Crystal record: PbCoF4 (C2/m)

This crystal was built from PbCuF4 (C2/m) by replacing Cu by Co.

Structure relaxed by r2SCAN in the program VASP. Also run on that structure: the hybrid HSE06 (VASP). Relaxed separately: PBEsol (VASP).

Computing times, on virtual CPUs of a shared Intel Xeon server
Method | k-points | One run
r2SCAN (VASP) | 7×7×5 | not given
PBEsol (VASP) | 7×7×5 | not given
LAK (VASP) | 7×7×5 | not given
DD-r2SCANH (VASP) | 4×4×3 | not given
HSE06 (VASP) | 4×4×3 | not given
PBEsol+DMFT (w2dynamics) | 8×8×6 | 10 min on 8 CPUs
One run is the wall time to compute the 6-atom cell from scratch, at fixed geometry with those k-points, plus any analysis of its bands, orbitals and charges, which differs between methods. One run of DD-r2SCANH (VASP) leaves out the run for its permittivity. Semilocal runs correct the energies, forces and stresses of HSE06 (VASP) for a coarse k-mesh, and a single run's time leaves them out. DMFT's k-points and times are for primitive cells, which can have fewer atoms, and one run covers its bands and all the iterations of its loop.

A machine-learned potential finds that this structure, once disturbed, distorts and gains at least 43 meV per atom. Spin-orbit coupling is left out of the properties listed below, though the crystal holds Pb. The HSE06 k-mesh is coarse, which can put its gap about 0.05 eV off. Bulk PbCoF4 was computed with parallel spins. At its relaxed geometry under PBEsol, one antiparallel start ends within 15 meV per magnetic atom, so the true order is left open.

The crystal is monoclinic (C2/m). Its primitive cell in extended XYZ format, in Å:
6
Lattice="2.893 -2.8244 0.073 2.893 2.8244 0.073 -1.1414 0 5.4141" pbc="T T T"
F 3.106 -1.327 4.01
F 1.538 1.327 1.55
F 1.538 -1.327 1.55
F 3.106 1.327 4.01
Co 2.322 0 2.78
Pb 0 0 0

Property | r2SCAN | HSE06 | PBEsol
Band gap (eV) | 1.93 | 4.52 | 0.48
Formation energy (eV/atom) | −2.329 | n/a | −1.908
Spin moment per atom (μB) | 0.50 | 0.50 | 0.50
Volume per atom (Å³) | 14.82 | n/a | 14.96

In r2SCAN the valence edge is mainly Co d; the conduction edge is mainly Co d. In GPAW, PBEsol gives a band gap of 0.30 eV (while in VASP it gives 0.48 eV). The hybrid DD-r2SCANH in the program VASP disagrees on the band gap, giving 5.95 eV. The Bethe-Salpeter method HSE06+BSE in the program VASP has no result, as its attraction between an electron and a hole came out nearly as large as the gap, or larger. Dynamical mean-field theory (PBEsol+DMFT in w2dynamics; U = 8.1 eV and J = 0.88 eV on Co d; a static U of 12 eV on F p) describes the paramagnet at 600 K. Such results depend on U and J, and a gap is typically 0.6 eV off. The paramagnet is an insulator, whose states are 90% Co d just below the gap and 74% just above. It has a gap of about 5.5 eV and unscreened d moments of up to 2.9 μB.

At 0 K, PBEsol finds no imaginary vibration at the zone centre, though PBEsol in the program GPAW finds it unstable against strain.